Crystal record: Nd3MnAlS7 (P63)

The starting structure is Materials Project mp-864652.

VASP relaxed the atoms and the lattice in PBE, with PBE PAW potentials (Al, S, Mn_pv, Nd_3), a 520 eV cutoff, Gaussian smearing of 0.05 eV and 3×3×4 k-points along the computed cell's own vectors. The spins are collinear and spin–orbit coupling is left out, so no moment has an orbital part. An atom's moment is the part within a sphere round it, so the atoms' moments needn't add up to the cell's. In a test, such moments on V to Ni lay typically 0.2 to 0.4 μB from measured ordered moments. In a test, a search of spin orders like the one below ended with antiparallel spins for three in four known antiferromagnets, and with parallel ones for seven in eight ferromagnets.

Computing times, on virtual CPUs of a shared Intel Xeon server
Method | k-points | Work | Runs | Total CPU time
PBE (VASP) | 3×3×4 | 1 cell of 24 atoms, relaxed | 7 | 2.6 h
A total includes any relaxation, mostly from another method's geometry, and further runs for band edges, spin states, other properties or references, whose cells and meshes can differ.

The 4f electrons of Nd are frozen in the core, as in Nd³⁺, so no computed moment includes theirs. By Hund's rules the free ion has 3.27 μB, from spin and orbit together, and a crystal's field can lower that. The PBE formation energy is against the pure elements, each relaxed by the same method. It includes the fitted corrections of Wang et al. (2021) that the Materials Project uses: −0.503 eV for each S. In a test on known compounds, such values lay typically 0.05 eV per atom from measured enthalpies, and over 0.18 in one case of ten. It doesn't show whether the crystal is stable against other compounds.

Property | Method and value
Net spin moment of the 24-atom cell, without the 4f electrons of Nd | PBE gives 0.00 μB
Formation energy | PBE gives −1.933 eV/atom
Volume | PBE gives 22.21 Å³ per atom

In PBE the state given has antiparallel spins that cancel, and a gap at the computed k-points. Its spins started with sizes of 5 μB on Mn. The crystal was first relaxed from a start with parallel spins, and one other pattern of signs was then tried at that geometry. That lay 137 meV per atom of Mn below the first state, so it was relaxed in its turn and is the one given. The first had parallel spins, with a net moment of 10.00 μB for this cell. An order that wasn't tried may lie lower. The relaxation kept the symmetry of the atoms and their starting spins. Any distortions of under 0.02 Å were then averaged out.

The crystal is hexagonal (P63). Its 24-atom cell in extended XYZ format, in Å:
24
Lattice="10.0138 0 0 -5.0069 8.6722 0 0 0 6.1378" pbc="T T T"
Al 5.007 2.891 0.97
Al 0 5.781 4.039
S 5.007 2.891 3.204
S 0 5.781 0.135
S 1.653 1.228 1.856
S 3.354 7.444 4.925
S 8.124 0.817 1.856
S 5.244 6.627 1.856
S -0.237 2.046 4.925
S -3.117 7.855 4.925
S 4.715 0.842 0.059
S 0.292 7.83 3.127
S 6.927 3.662 0.059
S 3.379 4.168 0.059
S 1.628 4.505 3.127
S -1.92 5.01 3.127
Mn 0 0 3.288
Mn 0 0 0.219
Nd 2.617 1.996 4.527
Nd 2.39 6.676 1.458
Nd 6.977 1.269 4.527
Nd 5.427 5.408 4.527
Nd -0.42 3.265 1.458
Nd -1.97 7.403 1.458

Spin moments in μB, without the 4f electrons of Nd, in the same order of atoms:
PBE: 0.00 0.00 0.00 0.00 0.01 −0.01 0.01 0.01 −0.01 −0.01 0.00 0.00 0.00 0.00 0.00 0.00 4.08 −4.08 −0.01 0.01 −0.01 −0.01 0.01 0.01